Ru6PbGe (P-6m2)

This crystal was derived from Rh6PbGe (P-6m2; itself made from Rh3Ge by substitution) by replacing Rh by Ru.

How was it computed?
PBE: plane-wave DFT (GPAW), gave the structure
SevenNet-l3i5: machine-learned potential, relaxed for itself
r2SCAN: meta-GGA DFT (VASP), at the PBE geometry

Computing times, on virtual CPUs of a shared server
Method | k-points | One run
PBE (GPAW) | 8×8×9 | 2.5 min on 6 CPUs
r2SCAN (VASP) | 8×8×9 | not given
SevenNet-l3i5 | n/a | under 1 s on 1 CPU
One run is the wall time to compute the 8-atom cell from scratch, at fixed geometry with those k-points, plus any analysis of its bands, orbitals and charges, which differs between methods.

A machine-learned potential finds that this structure, once disturbed, distorts and gains at least 22 meV per atom. The density of states is a broadened average over interpolated bands, and can be 20% or more from the value at the Fermi level itself. The spins were started parallel, and another order may lie lower.

Where are the atoms?
The crystal is hexagonal (P-6m2). Its primitive cell in POSCAR format:
Ru6PbGe
1.0
5.6168 0 0
-2.8084 4.8643 0
0 0 4.4271
Ge Ru Pb
1 6 1
Direct
0.6667 0.3333 0
0.8303 0.1697 0.5
0.8303 0.6606 0.5
0.3394 0.1697 0.5
0.1601 0.8399 0
0.1601 0.3201 0
0.6799 0.8399 0
0.3333 0.6667 0.5

What does the calculation predict?
Method | Formation energy (eV/atom) | Spin moment per atom (μB) | Volume per atom (Å³) | Density of states at E_F (states/eV per atom)
PBE | 0.387 | 0.38 | 15.12 | 1.36
SevenNet-l3i5 | 0.332 | n/a | 15.20 | n/a
r2SCAN | n/a | 0.60 | n/a | 0.91

It has no band gap in PBE, and the states at the Fermi level are mainly Ru d. Local-orbital optB88-vdW in the program SIESTA disagrees on the spin moment per atom, giving 0.04 μB.

What is known of its stability?
At 0 K, SevenNet-l3i5 finds it unstable, with imaginary vibration at the zone centre (down to 71i cm⁻¹). In PBE it is unstable against its elements.